Zn3Si2GeC3S3 (P31m)

This crystal was derived from ZnGeCS (P3m1; itself made from AlN by substitution) by replacing 66.7% of the Ge by Si in an ordered pattern.

We optimised the atoms and lattice with plane-wave PBEsol in VASP, keeping the symmetry. We then ran the hybrid HSE06 (VASP) on the result. For comparison we relaxed it with the machine-learned potential PET-OMat-S.

Computing times, on virtual CPUs of a shared Intel Xeon server
Method | k-points | One run
PBEsol (VASP) | 5×5×4 | 1.9 min on 1 CPU
HSE06 (VASP) | 3×3×2 | 6.5 min on 2 CPUs
PET-OMat-S | n/a | under 1 s on 1 CPU
One run is the wall time to compute the 12-atom cell from scratch, at fixed geometry with those k-points, plus any analysis of its bands, orbitals and charges, which differs between methods.

The formation energy's elemental references include diamond-cubic C and the S8 molecule.

Property | Method and value
Band gap (eV) | PBEsol gives 1.33, HSE06 gives 2.40
Formation energy (eV/atom) | PBEsol gives −0.127, PET-OMat-S gives −0.100
Volume per atom (Å³) | PBEsol gives 14.20, PET-OMat-S gives 14.68
Mean static permittivity | PBEsol gives 11.2
Bulk modulus (GPa) | PBEsol gives 130, PET-OMat-S gives 117
Harmonic-mean electron mass (m_e) | PBEsol gives 0.367

In PBEsol the gap is indirect; the valence edge is mainly S p.

At 0 K, PBEsol finds no imaginary vibration at the zone centre. Its PBEsol energy of mixing from ZnGeCS and ZnSiCS in the P3m1 structure is −4 meV/atom.

{"space_group": "P31m (No. 157)", "abc_angstrom": [5.76, 5.76, 5.93], "angles": [90, 90, 120], "sites": [["C", "3c", 0, 0.3468, 0.6095], ["S", "2b", 0.3333, 0.6667, 0.1581], ["S", "1a", 0, 0, 0.1375], ["Zn", "3c", 0, 0.34, 0.9489], ["Si", "2b", 0.3333, 0.6667, 0.5307], ["Ge", "1a", 0, 0, 0.5295]]}